Relaxed structures: PdZn5

The outermost plane of Zn on both faces of a (010) film of PdZn5 was replaced by Mg, Cd or In. The film has 12 atoms in its cell. They relaxed, at the in-plane lattice that an earlier step gave it.

A (010) film of PdZn5, about 12 Å thick, relaxed in PBEsol:
12
Lattice="3.7307 0 0 0 3.8131 0 0 0 22.6318" pbc="T T F"
Zn 0 0 6.5
Zn 1.865 1.907 6.504
Zn 1.865 0 8.424
Pd 0 1.907 8.455
Zn 0 0 10.359
Zn 1.865 1.907 10.385
Zn 1.865 0 12.247
Zn 0 1.907 12.273
Pd 0 0 14.176
Zn 1.865 1.907 14.208
Zn 1.865 0 16.128
Zn 0 1.907 16.132

A (010) film of PdZn5, about 12 Å thick, relaxed in r2SCAN:
12
Lattice="3.7307 0 0 0 3.8131 0 0 0 22.6318" pbc="T T F"
Zn 0 0 6.429
Zn 1.865 1.907 6.436
Zn 1.865 0 8.38
Pd 0 1.907 8.418
Zn 0 0 10.342
Zn 1.865 1.907 10.373
Zn 1.865 0 12.259
Zn 0 1.907 12.29
Pd 0 0 14.214
Zn 1.865 1.907 14.252
Zn 1.865 0 16.196
Zn 0 1.907 16.203

A (010) film of PdZn5, about 12 Å thick, with Mg for the outermost Zn, relaxed in PBEsol:
12
Lattice="3.7307 0 0 0 3.8131 0 0 0 22.632" pbc="T T F"
Mg 0 0 5.035
Mg 1.865 1.907 6.409
Zn 1.865 0 8.4
Pd 0 1.907 8.456
Zn 0 0 10.318
Zn 1.865 1.907 10.374
Zn 1.865 0 12.258
Zn 0 1.907 12.314
Pd 0 0 14.176
Zn 1.865 1.907 14.232
Mg 1.865 0 16.223
Mg 0 1.907 17.597

A (010) film of PdZn5, about 12 Å thick, with Mg for the outermost Zn, relaxed in r2SCAN:
12
Lattice="3.7307 0 0 0 3.8131 0 0 0 22.632" pbc="T T F"
Mg 0 0 4.972
Mg 1.865 1.907 6.361
Zn 1.865 0 8.37
Pd 0 1.907 8.426
Zn 0 0 10.31
Zn 1.865 1.907 10.363
Zn 1.865 0 12.269
Zn 0 1.907 12.322
Pd 0 0 14.206
Zn 1.865 1.907 14.262
Mg 1.865 0 16.271
Mg 0 1.907 17.66

A (010) film of PdZn5, about 12 Å thick, with Cd for the outermost Zn, relaxed in PBEsol:
12
Lattice="3.7307 0 0 0 3.8131 0 0 0 22.632" pbc="T T F"
Cd 0 0 5.575
Cd 1.865 1.907 6.33
Zn 1.865 0 8.402
Pd 0 1.907 8.482
Zn 0 0 10.33
Zn 1.865 1.907 10.384
Zn 1.865 0 12.248
Zn 0 1.907 12.302
Pd 0 0 14.15
Zn 1.865 1.907 14.23
Cd 1.865 0 16.302
Cd 0 1.907 17.057

A (010) film of PdZn5, about 12 Å thick, with Cd for the outermost Zn, relaxed in r2SCAN:
12
Lattice="3.7307 0 0 0 3.8131 0 0 0 22.632" pbc="T T F"
Cd 0 0 5.2
Cd 1.865 1.907 6.259
Zn 1.865 0 8.356
Pd 0 1.907 8.454
Zn 0 0 10.31
Zn 1.865 1.907 10.372
Zn 1.865 0 12.26
Zn 0 1.907 12.322
Pd 0 0 14.178
Zn 1.865 1.907 14.276
Cd 1.865 0 16.373
Cd 0 1.907 17.432

A (010) film of PdZn5, about 12 Å thick, with In for the outermost Zn, relaxed in PBEsol:
12
Lattice="3.7307 0 0 0 3.8131 0 0 0 22.632" pbc="T T F"
In 0 0 4.861
In 1.865 1.907 6.369
Zn 1.865 0 8.428
Pd 0 1.907 8.503
Zn 0 0 10.354
Zn 1.865 1.907 10.377
Zn 1.865 0 12.255
Zn 0 1.907 12.278
Pd 0 0 14.129
Zn 1.865 1.907 14.204
In 1.865 0 16.263
In 0 1.907 17.771

A (010) film of PdZn5, about 12 Å thick, with In for the outermost Zn, relaxed in r2SCAN:
12
Lattice="3.7307 0 0 0 3.8131 0 0 0 22.632" pbc="T T F"
In 0 0 4.64
In 1.865 1.907 6.292
Zn 1.865 0 8.394
Pd 0 1.907 8.475
Zn 0 0 10.346
Zn 1.865 1.907 10.368
Zn 1.865 0 12.264
Zn 0 1.907 12.286
Pd 0 0 14.157
Zn 1.865 1.907 14.238
In 1.865 0 16.34
In 0 1.907 17.992
